Relaxed structures: WReS2Se2

Biaxial strain was applied to WReS2Se2 in the (0001) plane. Positive strain is tensile. Indices refer to the conventional cell of the ordered crystal (P-6m2). The atoms and the rest of the lattice relaxed, so that the only stress is the imposed one.

WReS2Se2 (P-6m2), unstable to distortion according to a learned potential, relaxed in r2SCAN+D3(BJ) (VASP):
{"group": "P-6m2", "cell": {"a": 3.189, "c": 12.833}, "sites": [["Re", "1d", "1/3", "2/3", 0.5], ["S", "2h", "1/3", "2/3", 0.1213], ["Se", "2g", 0, 0, 0.3658], ["W", "1a", 0, 0, 0]]}

WReS2Se2 (P-6m2), unstable to distortion according to a learned potential, relaxed in r2SCAN+rVV10 (VASP):
{"group": "P-6m2", "cell": {"a": 3.187, "c": 12.938}, "sites": [["Re", "1d", "1/3", "2/3", 0.5], ["S", "2h", "1/3", "2/3", 0.1204], ["Se", "2g", 0, 0, 0.3663], ["W", "1a", 0, 0, 0]]}

WReS2Se2 (P-6m2), unstable to distortion according to a learned potential, relaxed in optB88-vdW (CP2K):
{"group": "P-6m2", "cell": {"a": 3.218, "c": 13.074}, "sites": [["Re", "1d", "1/3", "2/3", 0.5], ["S", "2h", "1/3", "2/3", 0.1203], ["Se", "2g", 0, 0, 0.3656], ["W", "1a", 0, 0, 0]]}

WReS2Se2 (P-6m2), +0.75% biaxial strain in the (0001) plane, relaxed in r2SCAN+D3(BJ) (VASP):
{"group": "P-6m2", "cell": {"a": 3.212, "c": 12.749}, "sites": [["Re", "1d", "1/3", "2/3", 0.5], ["S", "2h", "1/3", "2/3", 0.1215], ["Se", "2g", 0, 0, 0.3664], ["W", "1a", 0, 0, 0]]}

WReS2Se2 (P-6m2), +0.75% biaxial strain in the (0001) plane, relaxed in rev-vdW-DF2 (VASP):
{"group": "P-6m2", "cell": {"a": 3.198, "c": 12.863}, "sites": [["Re", "1d", "1/3", "2/3", 0.5], ["S", "2h", "1/3", "2/3", 0.1221], ["Se", "2g", 0, 0, 0.3638], ["W", "1a", 0, 0, 0]]}

WReS2Se2 (P-6m2), +0.75% biaxial strain in the (0001) plane, relaxed in r2SCAN+rVV10 (VASP):
{"group": "P-6m2", "cell": {"a": 3.211, "c": 12.85}, "sites": [["Re", "1d", "1/3", "2/3", 0.5], ["S", "2h", "1/3", "2/3", 0.1206], ["Se", "2g", 0, 0, 0.3668], ["W", "1a", 0, 0, 0]]}

WReS2Se2 (P-6m2), +0.75% biaxial strain in the (0001) plane, relaxed in optB88-vdW (CP2K):
{"group": "P-6m2", "cell": {"a": 3.242, "c": 12.991}, "sites": [["Re", "1d", "1/3", "2/3", 0.5], ["S", "2h", "1/3", "2/3", 0.1205], ["Se", "2g", 0, 0, 0.3661], ["W", "1a", 0, 0, 0]]}

WReS2Se2 (P-6m2), +1.5% biaxial strain in the (0001) plane, relaxed in r2SCAN+D3(BJ) (VASP):
{"group": "P-6m2", "cell": {"a": 3.236, "c": 12.662}, "sites": [["Re", "1d", "1/3", "2/3", 0.5], ["S", "2h", "1/3", "2/3", 0.1217], ["Se", "2g", 0, 0, 0.367], ["W", "1a", 0, 0, 0]]}

WReS2Se2 (P-6m2), +1.5% biaxial strain in the (0001) plane, relaxed in rev-vdW-DF2 (VASP):
{"group": "P-6m2", "cell": {"a": 3.222, "c": 12.777}, "sites": [["Re", "1d", "1/3", "2/3", 0.5], ["S", "2h", "1/3", "2/3", 0.1223], ["Se", "2g", 0, 0, 0.3642], ["W", "1a", 0, 0, 0]]}

WReS2Se2 (P-6m2), +1.5% biaxial strain in the (0001) plane, relaxed in r2SCAN+rVV10 (VASP):
{"group": "P-6m2", "cell": {"a": 3.235, "c": 12.76}, "sites": [["Re", "1d", "1/3", "2/3", 0.5], ["S", "2h", "1/3", "2/3", 0.1208], ["Se", "2g", 0, 0, 0.3673], ["W", "1a", 0, 0, 0]]}

WReS2Se2 (P-6m2), +1.5% biaxial strain in the (0001) plane, relaxed in optB88-vdW (CP2K):
{"group": "P-6m2", "cell": {"a": 3.266, "c": 12.903}, "sites": [["Re", "1d", "1/3", "2/3", 0.5], ["S", "2h", "1/3", "2/3", 0.1207], ["Se", "2g", 0, 0, 0.3666], ["W", "1a", 0, 0, 0]]}

WReS2Se2 (P-6m2), +2.25% biaxial strain in the (0001) plane, relaxed in r2SCAN+D3(BJ) (VASP):
{"group": "P-6m2", "cell": {"a": 3.26, "c": 12.574}, "sites": [["Re", "1d", "1/3", "2/3", 0.5], ["S", "2h", "1/3", "2/3", 0.1218], ["Se", "2g", 0, 0, 0.3679], ["W", "1a", 0, 0, 0]]}

WReS2Se2 (P-6m2), +2.25% biaxial strain in the (0001) plane, relaxed in rev-vdW-DF2 (VASP):
{"group": "P-6m2", "cell": {"a": 3.246, "c": 12.689}, "sites": [["Re", "1d", "1/3", "2/3", 0.5], ["S", "2h", "1/3", "2/3", 0.1225], ["Se", "2g", 0, 0, 0.3647], ["W", "1a", 0, 0, 0]]}

WReS2Se2 (P-6m2), +2.25% biaxial strain in the (0001) plane, relaxed in r2SCAN+rVV10 (VASP):
{"group": "P-6m2", "cell": {"a": 3.259, "c": 12.666}, "sites": [["Re", "1d", "1/3", "2/3", 0.5], ["S", "2h", "1/3", "2/3", 0.121], ["Se", "2g", 0, 0, 0.3681], ["W", "1a", 0, 0, 0]]}

WReS2Se2 (P-6m2), +2.25% biaxial strain in the (0001) plane, relaxed in optB88-vdW (CP2K):
{"group": "P-6m2", "cell": {"a": 3.29, "c": 12.81}, "sites": [["Re", "1d", "1/3", "2/3", 0.5], ["S", "2h", "1/3", "2/3", 0.1209], ["Se", "2g", 0, 0, 0.3673], ["W", "1a", 0, 0, 0]]}

WReS2Se2 (P-6m2), +2.25% biaxial strain in the (0001) plane, other dimensions held, relaxed in r2SCAN+D3(BJ) (VASP):
{"group": "P-6m2", "cell": {"a": 3.26, "c": 12.834}, "sites": [["Re", "1d", "1/3", "2/3", 0.5], ["S", "2h", "1/3", "2/3", 0.1195], ["Se", "2g", 0, 0, 0.3701], ["W", "1a", 0, 0, 0]]}

WReS2Se2 (P-6m2), +2.25% biaxial strain in the (0001) plane, other dimensions held, relaxed in rev-vdW-DF2 (VASP):
{"group": "P-6m2", "cell": {"a": 3.246, "c": 12.948}, "sites": [["Re", "1d", "1/3", "2/3", 0.5], ["S", "2h", "1/3", "2/3", 0.1202], ["Se", "2g", 0, 0, 0.367], ["W", "1a", 0, 0, 0]]}

WReS2Se2 (P-6m2), +2.25% biaxial strain in the (0001) plane, other dimensions held, relaxed in r2SCAN+rVV10 (VASP):
{"group": "P-6m2", "cell": {"a": 3.259, "c": 12.938}, "sites": [["Re", "1d", "1/3", "2/3", 0.5], ["S", "2h", "1/3", "2/3", 0.1186], ["Se", "2g", 0, 0, 0.3704], ["W", "1a", 0, 0, 0]]}

WReS2Se2 (P-6m2), +2.25% biaxial strain in the (0001) plane, other dimensions held, relaxed in optB88-vdW (CP2K):
{"group": "P-6m2", "cell": {"a": 3.29, "c": 13.075}, "sites": [["Re", "1d", "1/3", "2/3", 0.5], ["S", "2h", "1/3", "2/3", 0.1186], ["Se", "2g", 0, 0, 0.3696], ["W", "1a", 0, 0, 0]]}
